Relaxed structures: HfNbNiSi2

In HfNbNiSi2, one Ni atom in 6 was replaced by Mn or Co. All runs used one cell of 30 atoms, in which the atoms and the lattice relaxed.

HfNbNiSi2 (C2/m), relaxed in PBEsol:
{"group": "C2/m", "cell": {"a": 9.448, "b": 3.805, "c": 9.234, "beta": 118.29}, "sites": [["Hf", "4i", 0.008, 0, 0.1796], ["Nb", "4i", 0.1885, 0, 0.601], ["Ni", "4i", 0.2137, 0.5, 0.8471], ["Si", "4i", 0.0263, 0.5, 0.3877], ["Si", "4i", 0.1497, 0.5, 0.0662]]}

HfNbNiSi2 (C2/m), relaxed in HSE06:
{"group": "C2/m", "cell": {"a": 9.466, "b": 3.823, "c": 9.272, "beta": 118.45}, "sites": [["Hf", "4i", 0.0077, 0, 0.1798], ["Nb", "4i", 0.1892, 0, 0.5992], ["Ni", "4i", 0.2148, 0.5, 0.8486], ["Si", "4i", 0.0244, 0.5, 0.387], ["Si", "4i", 0.1503, 0.5, 0.0669]]}

HfNbNiSi2 (C2/m), relaxed in HISS:
{"group": "C2/m", "cell": {"a": 9.431, "b": 3.809, "c": 9.237, "beta": 118.41}, "sites": [["Hf", "4i", 0.0073, 0, 0.1796], ["Nb", "4i", 0.1896, 0, 0.5986], ["Ni", "4i", 0.2154, 0.5, 0.849], ["Si", "4i", 0.023, 0.5, 0.3862], ["Si", "4i", 0.1502, 0.5, 0.067]]}

Mn substituting for Ni in HfNbNiSi2 (C2/m), 1 in 6, relaxed in r2SCAN:
30
Lattice="4.769 -5.7504 -0.0111 -4.769 -5.7504 0.0111 4.438 0 -8.1283" pbc="T T T"
Si 5.605 -5.75 -7.586
Si 5.508 -9.552 -7.544
Si 5.508 -1.949 -7.544
Mn 1.755 -5.75 -7.145
Ni 6.499 -7.669 -6.9
Ni 6.499 -3.832 -6.9
Hf 3.698 -7.642 -6.671
Hf 3.698 -3.859 -6.671
Hf -1.051 -5.75 -6.647
Si 2.952 -9.583 -4.978
Si 2.905 -5.75 -5.033
Si 2.952 -1.918 -4.978
Nb 0.873 -7.646 -4.874
Nb 5.621 -5.75 -4.883
Nb 0.873 -3.855 -4.874
Nb 3.572 -7.69 -3.257
Nb -1.177 -5.75 -3.261
Nb 3.572 -3.811 -3.257
Si 1.493 -9.595 -3.127
Si 1.512 -5.75 -3.138
Si 1.493 -1.906 -3.127
Hf 0.731 -7.667 -1.461
Hf 0.731 -3.834 -1.461
Hf 5.483 -5.75 -1.443
Ni 2.741 -5.75 -1.237
Ni -2.094 -7.622 -1.113
Ni -2.094 -3.879 -1.113
Si -1.14 -9.567 -0.55
Si -1.01 -5.75 -0.603
Si -1.14 -1.934 -0.55

Mn substituting for Ni in HfNbNiSi2 (C2/m), 1 in 6, relaxed in PBEsol:
30
Lattice="4.7472 -5.7287 -0.0066 -4.7472 -5.7287 0.0066 4.41 0 -8.0881" pbc="T T T"
Si 5.477 -9.514 -7.508
Si 5.576 -5.729 -7.55
Si 5.477 -1.943 -7.508
Mn 1.742 -5.729 -7.097
Ni 6.463 -7.639 -6.852
Ni 6.463 -3.819 -6.852
Hf 3.678 -7.613 -6.637
Hf -1.048 -5.729 -6.615
Hf 3.678 -3.845 -6.637
Si 2.905 -5.729 -5
Si 2.948 -9.546 -4.95
Nb 0.873 -7.612 -4.857
Nb 5.599 -5.729 -4.859
Nb 0.873 -3.846 -4.857
Si 2.948 -1.912 -4.95
Nb 3.544 -7.663 -3.234
Nb -1.184 -5.729 -3.244
Nb 3.544 -3.795 -3.234
Si 1.467 -9.557 -3.118
Si 1.488 -5.729 -3.125
Si 1.467 -1.901 -3.118
Hf 0.724 -7.639 -1.454
Hf 0.724 -3.818 -1.454
Hf 5.452 -5.729 -1.436
Ni 2.727 -5.729 -1.238
Ni -2.085 -7.591 -1.123
Ni -2.085 -3.866 -1.123
Si -1.003 -5.729 -0.601
Si -1.14 -9.53 -0.546
Si -1.14 -1.927 -0.546

Mn substituting for Ni in HfNbNiSi2 (C2/m), 1 in 6, relaxed in HSE06:
30
Lattice="4.7535 -5.7608 -0.016 -4.7535 -5.7608 0.016 4.4319 0 -8.1177" pbc="T T T"
Si 5.597 -5.761 -7.567
Si 5.504 -9.563 -7.526
Si 5.504 -1.958 -7.526
Mn 1.735 -5.761 -7.151
Ni 6.484 -7.679 -6.89
Ni 6.484 -3.842 -6.89
Hf 3.688 -7.655 -6.659
Hf 3.688 -3.867 -6.659
Hf -1.026 -5.761 -6.634
Si 2.952 -9.604 -4.972
Si 2.885 -5.761 -5.041
Si 2.952 -1.917 -4.972
Nb 0.872 -7.661 -4.851
Nb 5.591 -5.761 -4.866
Nb 0.872 -3.86 -4.851
Nb 3.57 -7.698 -3.27
Nb -1.153 -5.761 -3.264
Nb 3.57 -3.823 -3.27
Si 1.495 -9.614 -3.119
Si 1.516 -5.761 -3.132
Si 1.495 -1.908 -3.119
Hf 0.73 -7.678 -1.461
Hf 0.73 -3.844 -1.461
Hf 5.478 -5.761 -1.441
Ni 2.738 -5.761 -1.233
Ni -2.085 -7.638 -1.109
Ni -2.085 -3.884 -1.109
Si -1.141 -9.582 -0.556
Si -1.019 -5.761 -0.609
Si -1.141 -1.939 -0.556

Mn substituting for Ni in HfNbNiSi2 (C2/m), 1 in 6, relaxed in HISS:
30
Lattice="4.7359 -5.7404 -0.0151 -4.7359 -5.7404 0.0151 4.4141 0 -8.0934" pbc="T T T"
Si 5.479 -9.528 -7.506
Si 5.575 -5.74 -7.544
Si 5.479 -1.953 -7.506
Mn 1.723 -5.74 -7.131
Ni 6.455 -7.653 -6.871
Ni 6.455 -3.828 -6.871
Hf 3.672 -7.627 -6.639
Hf -1.021 -5.74 -6.618
Hf 3.672 -3.854 -6.639
Si 2.931 -9.571 -4.963
Si 2.864 -5.74 -5.029
Si 2.931 -1.91 -4.963
Nb 0.859 -7.641 -4.83
Nb 5.564 -5.74 -4.845
Nb 0.859 -3.839 -4.83
Nb 3.563 -7.669 -3.264
Nb -1.142 -5.74 -3.259
Nb 3.563 -3.811 -3.264
Si 1.5 -9.581 -3.103
Si 1.517 -5.74 -3.119
Si 1.5 -1.9 -3.103
Hf 0.728 -7.65 -1.456
Hf 0.728 -3.831 -1.456
Hf 5.459 -5.74 -1.434
Ni 2.731 -5.74 -1.229
Ni -2.074 -7.61 -1.105
Ni -2.074 -3.871 -1.105
Si -1.138 -9.549 -0.554
Si -1.014 -5.74 -0.609
Si -1.138 -1.932 -0.554

Co substituting for Ni in HfNbNiSi2 (C2/m), 1 in 6, relaxed in r2SCAN:
30
Lattice="4.7396 -5.7397 -0.003 -4.7396 -5.7397 0.003 4.397 0 -8.1594" pbc="T T T"
Si 5.528 -9.557 -7.61
Si 5.522 -5.74 -7.614
Si 5.528 -1.923 -7.61
Co 1.684 -5.74 -6.964
Ni 6.437 -7.646 -6.917
Ni 6.437 -3.833 -6.917
Hf 3.668 -7.642 -6.698
Hf -1.05 -5.74 -6.682
Hf 3.668 -3.837 -6.698
Si 2.93 -9.563 -5.002
Si 2.905 -5.74 -5.023
Si 2.93 -1.916 -5.002
Nb 0.854 -7.642 -4.901
Nb 5.581 -5.74 -4.898
Nb 0.854 -3.838 -4.901
Nb 3.545 -7.648 -3.268
Nb -1.187 -5.74 -3.264
Nb 3.545 -3.832 -3.268
Si 1.465 -9.57 -3.155
Si 1.465 -1.91 -3.155
Si 1.476 -5.74 -3.147
Hf 0.718 -7.656 -1.458
Hf 0.718 -3.824 -1.458
Hf 5.465 -5.74 -1.45
Ni -2.038 -7.653 -1.237
Ni 2.706 -5.74 -1.23
Ni -2.038 -3.827 -1.237
Si -1.125 -9.563 -0.54
Si -1.115 -5.74 -0.545
Si -1.125 -1.916 -0.54

Co substituting for Ni in HfNbNiSi2 (C2/m), 1 in 6, relaxed in PBEsol:
30
Lattice="4.7183 -5.7178 0.0008 -4.7183 -5.7178 -0.0008 4.3708 0 -8.1206" pbc="T T T"
Si 5.502 -9.521 -7.577
Si 5.495 -5.718 -7.58
Si 5.502 -1.915 -7.577
Ni 6.403 -7.617 -6.871
Co 1.674 -5.718 -6.922
Ni 6.403 -3.818 -6.871
Hf 3.651 -7.614 -6.664
Hf -1.046 -5.718 -6.653
Hf 3.651 -3.822 -6.664
Si 2.927 -9.527 -4.973
Si 2.903 -5.718 -4.994
Si 2.927 -1.908 -4.973
Nb 0.855 -7.613 -4.884
Nb 5.56 -5.718 -4.876
Nb 0.855 -3.822 -4.884
Nb 3.518 -7.618 -3.246
Nb -1.194 -5.718 -3.246
Nb 3.518 -3.817 -3.246
Si 1.441 -9.533 -3.145
Si 1.451 -5.718 -3.138
Si 1.441 -1.903 -3.145
Hf 0.71 -7.626 -1.453
Hf 0.71 -3.81 -1.453
Hf 5.436 -5.718 -1.442
Ni -2.029 -7.624 -1.245
Ni 2.692 -5.718 -1.234
Ni -2.029 -3.812 -1.245
Si -1.124 -9.527 -0.535
Si -1.116 -5.718 -0.539
Si -1.124 -1.908 -0.535

Co substituting for Ni in HfNbNiSi2 (C2/m), 1 in 6, relaxed in HSE06:
30
Lattice="4.7233 -5.7465 -0.0059 -4.7233 -5.7465 0.0059 4.387 0 -8.1513" pbc="T T T"
Si 5.533 -9.571 -7.603
Si 5.508 -5.747 -7.599
Si 5.533 -1.922 -7.603
Ni 6.416 -7.654 -6.915
Co 1.653 -5.747 -6.927
Ni 6.416 -3.839 -6.915
Hf 3.656 -7.649 -6.69
Hf -1.037 -5.747 -6.669
Hf 3.656 -3.844 -6.69
Si 2.92 -9.575 -5.003
Si 2.895 -5.747 -5.021
Si 2.92 -1.919 -5.003
Nb 0.842 -7.645 -4.88
Nb 5.553 -5.747 -4.883
Nb 0.842 -3.848 -4.88
Nb 3.547 -7.66 -3.284
Nb -1.168 -5.747 -3.273
Nb 3.547 -3.833 -3.284
Si 1.463 -9.583 -3.15
Si 1.477 -5.747 -3.136
Si 1.463 -1.91 -3.15
Hf 0.72 -7.666 -1.456
Hf 5.452 -5.747 -1.452
Hf 0.72 -3.827 -1.456
Ni -2.02 -7.666 -1.248
Ni 2.704 -5.747 -1.222
Ni -2.02 -3.827 -1.248
Si -1.124 -9.573 -0.545
Si -1.133 -5.747 -0.539
Si -1.124 -1.92 -0.545

Co substituting for Ni in HfNbNiSi2 (C2/m), 1 in 6, relaxed in HISS:
30
Lattice="4.7053 -5.7249 -0.0043 -4.7053 -5.7249 0.0043 4.3675 0 -8.1227" pbc="T T T"
Si 5.509 -9.537 -7.575
Si 5.483 -5.725 -7.571
Si 5.509 -1.912 -7.575
Ni 6.385 -7.627 -6.893
Co 1.639 -5.725 -6.903
Ni 6.385 -3.823 -6.893
Hf 3.638 -7.619 -6.669
Hf -1.037 -5.725 -6.651
Hf 3.638 -3.831 -6.669
Si 2.895 -9.538 -4.993
Si 2.872 -5.725 -5.009
Si 2.895 -1.912 -4.993
Nb 0.828 -7.613 -4.857
Nb 5.522 -5.725 -4.858
Nb 0.828 -3.837 -4.857
Nb 3.54 -7.636 -3.279
Nb -1.156 -5.725 -3.269
Nb 3.54 -3.814 -3.279
Si 1.466 -9.547 -3.133
Si 1.481 -5.725 -3.118
Si 1.466 -1.903 -3.133
Hf 0.72 -7.637 -1.447
Hf 5.432 -5.725 -1.444
Hf 0.72 -3.813 -1.447
Ni -2.01 -7.637 -1.243
Ni 2.699 -5.725 -1.215
Ni -2.01 -3.813 -1.243
Si -1.119 -9.536 -0.545
Si -1.127 -5.725 -0.538
Si -1.119 -1.914 -0.545
